Relaxed structures: PtNi2CuAl4

In PtNi2CuAl4, one Al atom in 16 (next to 6 Al and 8 Ni) was replaced by Zn, Ge or Cd. All runs used one cell of 32 atoms, in which the atoms and the lattice relaxed.

PtNi2CuAl4 (P4mm), relaxed in r2SCAN:
{"group": "P4mm", "cell": {"a": 2.951, "c": 11.664}, "sites": [["Al", "1a", 0, 0, 0.1331], ["Al", "1a", 0, 0, 0.3864], ["Al", "1a", 0, 0, 0.622], ["Al", "1a", 0, 0, 0.8579], ["Cu", "1b", 0.5, 0.5, 0.2611], ["Ni", "1b", 0.5, 0.5, 0.5017], ["Ni", "1b", 0.5, 0.5, 0.7407], ["Pt", "1b", 0.5, 0.5, 0.997]]}

PtNi2CuAl4 (P4mm), relaxed in PBEsol:
{"group": "P4mm", "cell": {"a": 2.949, "c": 11.652}, "sites": [["Al", "1a", 0, 0, 0.1332], ["Al", "1a", 0, 0, 0.3864], ["Al", "1a", 0, 0, 0.6221], ["Al", "1a", 0, 0, 0.858], ["Cu", "1b", 0.5, 0.5, 0.261], ["Ni", "1b", 0.5, 0.5, 0.5017], ["Ni", "1b", 0.5, 0.5, 0.7407], ["Pt", "1b", 0.5, 0.5, 0.997]]}

PtNi2CuAl4 (P4mm), relaxed in r2SCAN+SOC:
{"group": "P4mm", "cell": {"a": 2.949, "c": 11.679}, "sites": [["Al", "1b", 0.5, 0.5, 0.1329], ["Al", "1b", 0.5, 0.5, 0.3864], ["Al", "1b", 0.5, 0.5, 0.6222], ["Al", "1b", 0.5, 0.5, 0.858], ["Cu", "1a", 0, 0, 0.261], ["Ni", "1a", 0, 0, 0.5017], ["Ni", "1a", 0, 0, 0.7407], ["Pt", "1a", 0, 0, 0.997]]}

Zn substituting for Al (next to 6 Al and 8 Ni) in PtNi2CuAl4 (P4mm), 1 in 16, relaxed in r2SCAN:
{"group": "I4mm", "cell": {"a": 5.907, "c": 23.278}, "sites": [["Al", "2a", 0, 0, 0.0722], ["Al", "2a", 0, 0, 0.3052], ["Al", "2a", 0, 0, 0.434], ["Al", "2a", 0, 0, 0.5707], ["Al", "2a", 0, 0, 0.6889], ["Al", "2a", 0, 0, 0.8073], ["Al", "2a", 0, 0, 0.9333], ["Al", "4b", 0, 0.5, 0.071], ["Al", "4b", 0, 0.5, 0.1889], ["Al", "4b", 0, 0.5, 0.3067], ["Al", "4b", 0, 0.5, 0.4336], ["Cu", "8c", 0.2482, 0.2482, 0.3695], ["Ni", "8c", 0.2466, 0.2466, 0.7495], ["Ni", "8c", 0.2469, 0.2469, 0.6292], ["Pt", "8c", 0.2494, 0.2494, 0.0016], ["Zn", "2a", 0, 0, 0.1889]]}

Zn substituting for Al (next to 6 Al and 8 Ni) in PtNi2CuAl4 (P4mm), 1 in 16, relaxed in PBEsol:
{"group": "I4mm", "cell": {"a": 5.904, "c": 23.232}, "sites": [["Al", "2a", 0, 0, 0.0724], ["Al", "2a", 0, 0, 0.3048], ["Al", "2a", 0, 0, 0.4341], ["Al", "2a", 0, 0, 0.5706], ["Al", "2a", 0, 0, 0.6889], ["Al", "2a", 0, 0, 0.8074], ["Al", "2a", 0, 0, 0.9332], ["Al", "4b", 0, 0.5, 0.071], ["Al", "4b", 0, 0.5, 0.1889], ["Al", "4b", 0, 0.5, 0.3067], ["Al", "4b", 0, 0.5, 0.4336], ["Cu", "8c", 0.2476, 0.2476, 0.3695], ["Ni", "8c", 0.2465, 0.2465, 0.7495], ["Ni", "8c", 0.2469, 0.2469, 0.6292], ["Pt", "8c", 0.2493, 0.2493, 0.0016], ["Zn", "2a", 0, 0, 0.1889]]}

Zn substituting for Al (next to 6 Al and 8 Ni) in PtNi2CuAl4 (P4mm), 1 in 16, relaxed in r2SCAN+SOC:
{"group": "I4mm", "cell": {"a": 5.907, "c": 23.269}, "sites": [["Al", "2a", 0, 0, 0.0721], ["Al", "2a", 0, 0, 0.3052], ["Al", "2a", 0, 0, 0.4341], ["Al", "2a", 0, 0, 0.5706], ["Al", "2a", 0, 0, 0.6889], ["Al", "2a", 0, 0, 0.8073], ["Al", "2a", 0, 0, 0.9334], ["Al", "4b", 0, 0.5, 0.0709], ["Al", "4b", 0, 0.5, 0.1888], ["Al", "4b", 0, 0.5, 0.3068], ["Al", "4b", 0, 0.5, 0.4337], ["Cu", "8c", 0.2483, 0.2483, 0.3695], ["Ni", "8c", 0.2467, 0.2467, 0.7494], ["Ni", "8c", 0.2469, 0.2469, 0.6291], ["Pt", "8c", 0.2494, 0.2494, 0.0017], ["Zn", "2a", 0, 0, 0.1889]]}

Ge substituting for Al (next to 6 Al and 8 Ni) in PtNi2CuAl4 (P4mm), 1 in 16, relaxed in r2SCAN:
{"group": "I4mm", "cell": {"a": 5.86, "c": 23.694}, "sites": [["Al", "2a", 0, 0, 0.07], ["Al", "2a", 0, 0, 0.3081], ["Al", "2a", 0, 0, 0.4326], ["Al", "2a", 0, 0, 0.5722], ["Al", "2a", 0, 0, 0.6891], ["Al", "2a", 0, 0, 0.8053], ["Al", "2a", 0, 0, 0.9335], ["Al", "4b", 0, 0.5, 0.0714], ["Al", "4b", 0, 0.5, 0.1892], ["Al", "4b", 0, 0.5, 0.3065], ["Al", "4b", 0, 0.5, 0.433], ["Cu", "8c", 0.2478, 0.2478, 0.869], ["Ge", "2a", 0, 0, 0.1891], ["Ni", "8c", 0.2472, 0.2472, 0.249], ["Ni", "8c", 0.2475, 0.2475, 0.1308], ["Pt", "8c", 0.2493, 0.2493, 0.5011]]}

Ge substituting for Al (next to 6 Al and 8 Ni) in PtNi2CuAl4 (P4mm), 1 in 16, relaxed in PBEsol:
{"group": "I4mm", "cell": {"a": 5.854, "c": 23.663}, "sites": [["Al", "2a", 0, 0, 0.0699], ["Al", "2a", 0, 0, 0.3083], ["Al", "2a", 0, 0, 0.4326], ["Al", "2a", 0, 0, 0.5721], ["Al", "2a", 0, 0, 0.689], ["Al", "2a", 0, 0, 0.8053], ["Al", "2a", 0, 0, 0.9336], ["Al", "4b", 0, 0.5, 0.0714], ["Al", "4b", 0, 0.5, 0.1891], ["Al", "4b", 0, 0.5, 0.3065], ["Al", "4b", 0, 0.5, 0.433], ["Cu", "8c", 0.2475, 0.2475, 0.8691], ["Ge", "2a", 0, 0, 0.1891], ["Ni", "8c", 0.247, 0.247, 0.249], ["Ni", "8c", 0.2474, 0.2474, 0.1307], ["Pt", "8c", 0.2492, 0.2492, 0.5012]]}

Ge substituting for Al (next to 6 Al and 8 Ni) in PtNi2CuAl4 (P4mm), 1 in 16, relaxed in r2SCAN+SOC:
{"group": "I4mm", "cell": {"a": 5.861, "c": 23.675}, "sites": [["Al", "2a", 0, 0, 0.0699], ["Al", "2a", 0, 0, 0.3081], ["Al", "2a", 0, 0, 0.4328], ["Al", "2a", 0, 0, 0.5721], ["Al", "2a", 0, 0, 0.689], ["Al", "2a", 0, 0, 0.8054], ["Al", "2a", 0, 0, 0.9336], ["Al", "4b", 0, 0.5, 0.0713], ["Al", "4b", 0, 0.5, 0.1891], ["Al", "4b", 0, 0.5, 0.3065], ["Al", "4b", 0, 0.5, 0.4332], ["Cu", "8c", 0.2478, 0.2478, 0.8691], ["Ge", "2a", 0, 0, 0.189], ["Ni", "8c", 0.2472, 0.2472, 0.249], ["Ni", "8c", 0.2475, 0.2475, 0.1307], ["Pt", "8c", 0.2493, 0.2493, 0.5012]]}

Cd substituting for Al (next to 6 Al and 8 Ni) in PtNi2CuAl4 (P4mm), 1 in 16, relaxed in r2SCAN:
{"group": "I4mm", "cell": {"a": 5.955, "c": 23.281}, "sites": [["Al", "2a", 0, 0, 0.07], ["Al", "2a", 0, 0, 0.3072], ["Al", "2a", 0, 0, 0.4344], ["Al", "2a", 0, 0, 0.5682], ["Al", "2a", 0, 0, 0.6889], ["Al", "2a", 0, 0, 0.8097], ["Al", "2a", 0, 0, 0.9335], ["Al", "4b", 0, 0.5, 0.0701], ["Al", "4b", 0, 0.5, 0.1888], ["Al", "4b", 0, 0.5, 0.3075], ["Al", "4b", 0, 0.5, 0.4339], ["Cd", "2a", 0, 0, 0.1889], ["Cu", "8c", 0.2478, 0.2478, 0.3706], ["Ni", "8c", 0.2388, 0.2388, 0.7517], ["Ni", "8c", 0.2391, 0.2391, 0.6267], ["Pt", "8c", 0.249, 0.249, 0.0007]]}

Cd substituting for Al (next to 6 Al and 8 Ni) in PtNi2CuAl4 (P4mm), 1 in 16, relaxed in PBEsol:
{"group": "I4mm", "cell": {"a": 5.949, "c": 23.236}, "sites": [["Al", "2a", 0, 0, 0.0705], ["Al", "2a", 0, 0, 0.3065], ["Al", "2a", 0, 0, 0.4346], ["Al", "2a", 0, 0, 0.568], ["Al", "2a", 0, 0, 0.6889], ["Al", "2a", 0, 0, 0.81], ["Al", "2a", 0, 0, 0.9333], ["Al", "4b", 0, 0.5, 0.0701], ["Al", "4b", 0, 0.5, 0.1888], ["Al", "4b", 0, 0.5, 0.3075], ["Al", "4b", 0, 0.5, 0.4339], ["Cd", "2a", 0, 0, 0.1888], ["Cu", "8c", 0.2467, 0.2467, 0.3706], ["Ni", "8c", 0.2386, 0.2386, 0.7517], ["Ni", "8c", 0.2388, 0.2388, 0.6267], ["Pt", "8c", 0.2487, 0.2487, 0.0008]]}

Cd substituting for Al (next to 6 Al and 8 Ni) in PtNi2CuAl4 (P4mm), 1 in 16, relaxed in r2SCAN+SOC:
{"group": "I4mm", "cell": {"a": 5.953, "c": 23.276}, "sites": [["Al", "2a", 0, 0, 0.07], ["Al", "2a", 0, 0, 0.3072], ["Al", "2a", 0, 0, 0.4345], ["Al", "2a", 0, 0, 0.5681], ["Al", "2a", 0, 0, 0.6888], ["Al", "2a", 0, 0, 0.8097], ["Al", "2a", 0, 0, 0.9336], ["Al", "4b", 0, 0.5, 0.07], ["Al", "4b", 0, 0.5, 0.1887], ["Al", "4b", 0, 0.5, 0.3075], ["Al", "4b", 0, 0.5, 0.4341], ["Cd", "2a", 0, 0, 0.1888], ["Cu", "8c", 0.2478, 0.2478, 0.3706], ["Ni", "8c", 0.2388, 0.2388, 0.7517], ["Ni", "8c", 0.2391, 0.2391, 0.6266], ["Pt", "8c", 0.249, 0.249, 0.0008]]}
